Relaxed structures: Au

Films of Au with (111) faces were cut to different thicknesses. Each has the bulk's composition, and bare surfaces. The in-plane lattice was held at the bulk's, and all atoms relaxed.

The (111) surface of Au (Fm-3m), 4.7 Å film, relaxed in PBEsol (GPAW):
2
Lattice="2.9022 0 0 -1.4511 2.5134 0 0 0 15.3556" pbc="T T F"
Au 1.451 0.838 6.447
Au 0 1.676 8.909

The (111) surface of Au (Fm-3m), 9.4 Å film, relaxed in PBEsol (GPAW):
4
Lattice="2.9022 0 0 -1.4511 2.5134 0 0 0 20.0668" pbc="T T F"
Au 1.451 0.838 6.486
Au 0 1.676 8.858
Au 0 0 11.209
Au 1.451 0.838 13.581
